Cubic In6AlGaPtO8 from first principles

This crystal was built from In6Ga2PtO8 (Fm-3m) by replacing 50% of the Ga by Al in an ordered pattern.

The geometry is from HSE06 (our DFT code, 420 eV cutoff) under symmetry constraints. Values from r2SCAN (our DFT code) and the hybrid HISS+SOC (our DFT code) follow a separate relaxation.

Computing times, on virtual CPUs of a shared AMD EPYC server
Method | k-points | One run
HSE06 (our DFT code) | 4×4×4 | 74 s on 4 CPUs
r2SCAN (our DFT code) | 4×4×4 | 48 s on 1 CPU
MVS (VASP) | 4×4×4 | not given
mBJ (VASP) | 4×4×4 | not given
HISS+SOC (our DFT code) | 2×2×2 | 2.9 min on 2 CPUs
One run is the wall time to compute the 17-atom cell from scratch, at fixed geometry with those k-points, plus any analysis of its bands, orbitals and charges, which differs between methods. Semilocal runs correct the energies, forces and stresses of HISS+SOC (our DFT code) for a coarse k-mesh, and a single run's time leaves them out.

HISS is a doubly range-separated hybrid on PBE, with exact exchange only at middle range.

Band gap (eV): HSE06 gives 1.77, r2SCAN gives 1.17, HISS+SOC gives 2.19
Formation energy (eV/atom): HSE06 gives −1.681, r2SCAN gives −1.828
Volume per atom (Å³): HSE06 gives 14.61, r2SCAN gives 14.66, HISS+SOC gives 14.34
Bulk modulus (GPa): HSE06 gives 146, r2SCAN gives 146, HISS+SOC gives 160
Harmonic-mean electron mass (m_e): r2SCAN gives 0.160, HISS+SOC gives 0.226

At 0 K, PBEsol in our DFT code finds no imaginary vibration at the zone centre.

The crystal is cubic (F-43m). Its primitive cell in POSCAR format:
In6AlGaPtO8
1.0
0 4.9895 4.9895
4.9895 0 4.9895
4.9895 4.9895 0
O Al Ga In Pt
8 1 1 6 1
Direct
0.3551 0.3551 0.3551
0.6407 0.6407 0.6407
0.078 0.6407 0.6407
0.9347 0.3551 0.3551
0.3551 0.3551 0.9347
0.6407 0.6407 0.078
0.6407 0.078 0.6407
0.3551 0.9347 0.3551
0.25 0.25 0.25
0.75 0.75 0.75
0.7464 0.2536 0.2536
0.2536 0.7464 0.7464
0.2536 0.7464 0.2536
0.7464 0.2536 0.7464
0.2536 0.2536 0.7464
0.7464 0.7464 0.2536
0 0 0